Relaxed structures: Al3NPSb

One point defect at a time was put into Al3NPSb: P vacancy; P interstitial. The perfect cell has 36 atoms. Its lattice was held, and the atoms relaxed.

Al3NPSb (Cm), relaxed in PBEsol (VASP):
{"group": "Cm", "cell": {"a": 12.623, "b": 3.633, "c": 5.293, "beta": 114.79}, "sites": [["Al", "2a", 0.0149, 0, 0.933], ["Al", "2a", 0.1286, 0.5, 0.6391], ["Al", "2a", 0.3562, 0, 0.4512], ["N", "2a", 0.0058, 0.5, 0.7564], ["P", "2a", 0.1586, 0, 0.3982], ["Sb", "2a", 0.3359, 0.5, 0.0722]]}

A neutral P vacancy in Al3NPSb (Cm), 36-atom cell, relaxed in r2SCAN (VASP):
35
Lattice="4.0446 -5.5525 4.8224 -4.0446 -5.5525 -4.8224 4.4828 0 -9.53" pbc="T T T"
Sb 0.468 -5.424 -10.011
Al 4.104 -7.412 -9.282
Al 4.163 -3.702 -9.216
N 3.825 -9.254 -8.421
N 3.847 -5.516 -8.368
N 3.847 -1.887 -8.368
Al 2.024 -9.254 -7.845
Al 2.015 -5.523 -7.841
Al 2.015 -1.88 -7.841
Al 5.295 -9.254 -7.118
Al 5.035 -5.558 -6.852
Al 5.035 -1.845 -6.852
P 1.154 -7.391 -6.695
P 1.095 -3.702 -6.678
Sb 4.513 -7.532 -5.189
Sb 4.405 -3.702 -5.104
Sb -1.822 -5.502 -5.018
Al 8.148 -5.544 -4.46
Al 1.925 -7.442 -4.431
Al 1.788 -3.702 -4.37
N 1.58 -9.254 -3.571
N 1.686 -5.72 -3.54
N 1.686 -1.684 -3.54
Al -0.255 -9.254 -3.031
Al -0.087 -5.145 -3.017
Al -0.087 -2.258 -3.017
Al 2.736 -9.254 -2.056
Al 2.823 -5.67 -2.06
Al 2.823 -1.733 -2.06
P -1.093 -7.243 -2.003
P 5.199 -5.565 -1.872
Sb 2.213 -3.702 -0.415
Sb 2.223 -7.454 -0.195
Al 5.969 -5.514 0.391
P 2.951 -5.713 2.82

A neutral P vacancy in Al3NPSb (Cm), 36-atom cell, relaxed in PBEsol (VASP):
35
Lattice="4.0547 -5.449 4.8372 -4.0547 -5.449 -4.8372 4.5136 0 -9.5757" pbc="T T T"
Sb 0.467 -5.19 -9.987
Al 4.035 -3.633 -9.371
Al 4.111 -7.273 -9.32
N 3.847 -9.082 -8.486
N 3.876 -5.502 -8.399
N 3.875 -1.764 -8.399
Al 2.063 -9.082 -7.875
Al 2.061 -5.417 -7.846
Al 2.061 -1.849 -7.846
Al 5.487 -9.082 -7.373
Al 5.09 -5.537 -6.934
Al 5.09 -1.729 -6.934
P 1.164 -7.259 -6.698
P 1.115 -3.633 -6.654
Sb 4.521 -7.525 -5.15
Sb 4.464 -3.633 -5.155
Sb -1.815 -5.404 -5.019
Al 8.166 -5.442 -4.483
Al 1.905 -7.284 -4.428
Al 1.851 -3.633 -4.389
N 1.557 -9.082 -3.583
N 1.694 -5.531 -3.571
N 1.694 -1.735 -3.571
Al -0.278 -9.082 -3.053
Al -0.094 -5.012 -2.969
Al -0.094 -2.253 -2.969
Al 2.775 -9.082 -2.11
Al 2.852 -5.545 -2.093
Al 2.852 -1.721 -2.093
P -1.086 -7.07 -2.006
P 5.218 -5.456 -1.861
Sb 2.152 -3.633 -0.378
Sb 2.24 -7.31 -0.181
Al 5.959 -5.431 0.409
P 2.969 -5.644 2.831

A neutral P interstitial in Al3NPSb (Cm), 36-atom cell, relaxed in r2SCAN (VASP):
37
Lattice="4.0446 -5.5525 4.8224 -4.0446 -5.5525 -4.8224 4.4828 0 -9.53" pbc="T T T"
Sb 0.382 -5.613 -9.912
Al 4.191 -7.46 -9.191
Al 4.167 -3.722 -9.241
N 3.938 -5.577 -8.369
N 3.86 -1.857 -8.396
N 3.872 -9.297 -8.339
Al 2.014 -1.893 -7.979
Al 2.105 -5.596 -7.911
Al 2.066 -9.286 -7.765
Al 5.117 -5.561 -6.868
Al 4.975 -9.298 -6.808
P 1.11 -7.378 -6.794
Al 4.956 -1.854 -6.848
Al -0.861 -3.91 -6.707
P 1.438 -3.742 -6.666
Sb 4.364 -7.384 -5.169
Sb 4.566 -3.731 -5.066
Sb -1.775 -5.669 -5.028
Al 1.771 -6.945 -4.575
Al 1.853 -0.528 -4.644
Al 8.213 -5.549 -4.409
Al 2.017 -3.727 -4.401
P 2.242 -9.515 -3.953
N 1.573 -2.067 -3.555
N 1.132 -8.287 -3.537
N 1.571 -5.356 -3.524
Al -0.411 -9.02 -3.009
Al -0.253 -1.875 -3.04
Al -0.231 -5.519 -2.913
Al 2.767 -5.603 -2.063
Al 2.773 -1.865 -2.084
P 5.141 -5.657 -2.007
P -1.201 -3.662 -1.882
P -1.264 -7.288 -1.775
Sb 2.268 -7.514 -0.379
Sb 2.207 -3.748 -0.353
P 3.024 -5.487 2.867

A neutral P interstitial in Al3NPSb (Cm), 36-atom cell, relaxed in PBEsol (VASP):
37
Lattice="4.0547 -5.449 4.8372 -4.0547 -5.449 -4.8372 4.5136 0 -9.5757" pbc="T T T"
Sb 0.374 -5.544 -9.918
Al 4.192 -3.651 -9.273
Al 4.233 -7.331 -9.22
N 3.873 -1.817 -8.456
N 3.904 -9.128 -8.386
N 3.985 -5.48 -8.427
Al 2.157 -5.5 -7.955
Al 2.023 -1.861 -8.048
Al 2.108 -9.105 -7.787
Al 5.012 -9.158 -6.859
Al 5.183 -5.479 -6.942
Al 4.989 -1.826 -6.925
P 1.097 -7.234 -6.823
Al -0.808 -3.918 -6.737
P 1.489 -3.673 -6.682
Sb 4.335 -7.265 -5.195
Sb 4.606 -3.681 -5.073
Sb -1.779 -5.585 -4.97
Al 1.819 -0.512 -4.687
Al 1.744 -6.766 -4.622
Al 8.233 -5.448 -4.435
Al 2.046 -3.636 -4.417
P 2.285 -9.311 -3.973
N 1.559 -2.015 -3.569
N 1.163 -8.104 -3.538
N 1.573 -5.224 -3.53
Al -0.267 -1.845 -3.064
Al -0.398 -8.833 -3.031
Al -0.202 -5.414 -2.868
Al 2.785 -5.507 -2.096
Al 2.78 -1.769 -2.132
P 5.147 -5.547 -2.035
P -1.224 -3.583 -1.859
P -1.282 -7.153 -1.747
Sb 2.273 -7.412 -0.402
Sb 2.21 -3.659 -0.364
P 3.048 -5.374 2.881
